WIr2Pt2 (P4/n)

This crystal was modelled from WPt4 (I4/m) by making a 2 + 2 superlattice of Pt and Ir (001) planes.

Structure relaxed by r2SCAN in the program VASP. Relaxed separately: the machine-learned potential PET-OMat-S.

Computing times, on virtual CPUs of a shared Intel Xeon server
Method | k-points | One run
r2SCAN (VASP) | 6×6×4 | not given
r2SCAN (GPAW) | 6×6×4 | 41 min on 8 CPUs
r2SCAN-L (VASP) | 6×6×4 | not given
PET-OMat-S | n/a | under 1 s on 1 CPU
One run is the wall time to compute the 20-atom cell from scratch, at fixed geometry with those k-points, plus any analysis of its bands, orbitals and charges, which differs between methods.

The density of states is a broadened average over interpolated bands, and can be 20% or more from the value at the Fermi level itself.

Tetragonal, P4/n (No. 85, origin choice 1), with a = 6.195 Å, c = 7.791 Å
W 2c (0, 1/2, 0.380), 2c (1/2, 0, 0.130)
Ir 8g (0.208, 0.100, 0.383)
Pt 8g (0.297, 0.394, 0.129)

Method | Formation energy (eV/atom) | Volume per atom (Å³) | Bulk modulus (GPa) | Density of states within 0.4 eV of E_F (states/eV per atom)
r2SCAN | −0.210 | 14.95 | n/a | 0.82
PET-OMat-S | −0.224 | 15.19 | 286 | n/a

It has no band gap in r2SCAN, and the states at the Fermi level are mainly Ir d and Pt d.

At 0 K, PET-OMat-S finds no imaginary vibration in a supercell of 80 atoms.